Relaxed structures: AgPd2Zn

The crystal structure of AgPd2Zn was changed from Fm-3m to I4/mmm, P4/mmm or Cmmm. The composition was held, and the atoms and the lattice relaxed within each structure's symmetry.

AgPd2Zn (Fm-3m), started as Fm-3m, relaxed in r2SCAN+SOC (our DFT code):
{"group": "Fm-3m", "cell": {"a": 6.221}, "sites": [["Ag", "4a", 0, 0, 0], ["Pd", "8c", 0.25, 0.25, 0.25], ["Zn", "4b", 0, 0, 0.5]]}

AgPd2Zn (Fm-3m), started as Fm-3m, relaxed in optB88-vdW (CP2K):
{"group": "Fm-3m", "cell": {"a": 6.308}, "sites": [["Ag", "4a", 0, 0, 0], ["Pd", "8c", 0.25, 0.25, 0.25], ["Zn", "4b", 0, 0, 0.5]]}

AgPd2Zn (P4/mmm), started as P4/mmm, relaxed in PBEsol (our DFT code):
{"group": "P4/mmm", "cell": {"a": 2.924, "c": 6.842}, "sites": [["Ag", "1a", 0, 0, 0], ["Pd", "2h", 0.5, 0.5, 0.2754], ["Zn", "1b", 0, 0, 0.5]]}

AgPd2Zn (P4/mmm), started as P4/mmm, relaxed in LDA (VASP):
{"group": "P4/mmm", "cell": {"a": 2.897, "c": 6.772}, "sites": [["Ag", "1a", 0, 0, 0], ["Pd", "2h", 0.5, 0.5, 0.2746], ["Zn", "1b", 0, 0, 0.5]]}

AgPd2Zn (P4/mmm), started as P4/mmm, relaxed in rMS-RPBEl (VASP):
{"group": "P4/mmm", "cell": {"a": 2.947, "c": 6.909}, "sites": [["Ag", "1a", 0, 0, 0], ["Pd", "2h", 0.5, 0.5, 0.2759], ["Zn", "1b", 0, 0, 0.5]]}

AgPd2Zn (P4/mmm), started as P4/mmm, relaxed in r2SCAN+SOC (our DFT code):
{"group": "P4/mmm", "cell": {"a": 2.949, "c": 6.888}, "sites": [["Ag", "1a", 0, 0, 0], ["Pd", "2h", 0.5, 0.5, 0.2774], ["Zn", "1b", 0, 0, 0.5]]}

AgPd2Zn (P4/mmm), started as P4/mmm, relaxed in HSE06 (our DFT code):
{"group": "P4/mmm", "cell": {"a": 2.994, "c": 6.796}, "sites": [["Ag", "1a", 0, 0, 0], ["Pd", "2h", 0.5, 0.5, 0.2778], ["Zn", "1b", 0, 0, 0.5]]}

AgPd2Zn (P4/mmm), started as P4/mmm, relaxed in optB88-vdW (CP2K):
{"group": "P4/mmm", "cell": {"a": 2.989, "c": 6.991}, "sites": [["Ag", "1a", 0, 0, 0], ["Pd", "2h", 0.5, 0.5, 0.2765], ["Zn", "1b", 0, 0, 0.5]]}

AgPd2Zn (P4/mmm), started as Cmmm, relaxed in r2SCAN (our DFT code):
{"group": "P4/mmm", "cell": {"a": 4.397, "c": 3.119}, "sites": [["Ag", "1a", 0, 0, 0], ["Pd", "2e", 0, 0.5, 0.5], ["Zn", "1c", 0.5, 0.5, 0]]}

AgPd2Zn (P4/mmm), started as Cmmm, relaxed in PBEsol (our DFT code):
{"group": "P4/mmm", "cell": {"a": 4.364, "c": 3.093}, "sites": [["Ag", "1a", 0, 0, 0], ["Pd", "2e", 0, 0.5, 0.5], ["Zn", "1c", 0.5, 0.5, 0]]}

AgPd2Zn (P4/mmm), started as Cmmm, relaxed in rMS-RPBEl (VASP):
{"group": "P4/mmm", "cell": {"a": 4.408, "c": 3.098}, "sites": [["Ag", "1a", 0, 0, 0], ["Pd", "2e", 0, 0.5, 0.5], ["Zn", "1c", 0.5, 0.5, 0]]}

AgPd2Zn (P4/mmm), started as Cmmm, relaxed in r2SCAN+SOC (our DFT code):
{"group": "P4/mmm", "cell": {"a": 4.396, "c": 3.119}, "sites": [["Ag", "1a", 0, 0, 0], ["Pd", "2e", 0, 0.5, 0.5], ["Zn", "1c", 0.5, 0.5, 0]]}

AgPd2Zn (P4/mmm), started as Cmmm, relaxed in HSE06 (our DFT code):
{"group": "P4/mmm", "cell": {"a": 4.413, "c": 3.146}, "sites": [["Ag", "1a", 0, 0, 0], ["Pd", "2e", 0, 0.5, 0.5], ["Zn", "1c", 0.5, 0.5, 0]]}

AgPd2Zn (P4/mmm), started as Cmmm, relaxed in optB88-vdW (CP2K):
{"group": "P4/mmm", "cell": {"a": 4.46, "c": 3.159}, "sites": [["Ag", "1a", 0, 0, 0], ["Pd", "2e", 0, 0.5, 0.5], ["Zn", "1c", 0.5, 0.5, 0]]}
